Relaxed structures: CoCl2

A uniaxial stress strained a sheet of CoCl2 in its plane, at right angles to a shortest lattice vector. Positive strain is tensile. The atoms and the rest of the lattice relaxed, so that the only stress is the imposed one.

A sheet of CoCl2, +0.5% uniaxial strain in its plane, at right angles to a shortest lattice vector, spin-polarized, relaxed in PBE (GPAW):
3
Lattice="0 3.5448 0 -3.0895 -1.7724 0 0 0 15.5442" pbc="T T F"
Cl -2.06 0 6.448
Co 0 0 7.772
Cl -1.03 1.772 9.097

A sheet of CoCl2, +1% uniaxial strain in its plane, at right angles to a shortest lattice vector, spin-polarized, relaxed in PBE (GPAW):
3
Lattice="0 3.5377 0 -3.1049 -1.7688 0 0 0 15.5442" pbc="T T F"
Cl -2.069 0 6.45
Co 0 0 7.772
Cl -1.036 1.769 9.094

A sheet of CoCl2, +2% uniaxial strain in its plane, at right angles to a shortest lattice vector, spin-polarized, relaxed in PBE (GPAW):
3
Lattice="0 3.524 0 -3.1356 -1.762 0 0 0 15.5442" pbc="T T F"
Cl -2.088 0 6.455
Co 0 0 7.772
Cl -1.047 1.762 9.09

A sheet of CoCl2, +2% uniaxial strain in its plane, at right angles to a shortest lattice vector, other dimensions held, spin-polarized, relaxed in PBE (GPAW):
3
Lattice="0 3.5497 0 -3.1356 -1.7749 0 0 0 15.5442" pbc="T T F"
Cl -2.09 0 6.46
Co 0 0 7.772
Cl -1.046 1.775 9.084
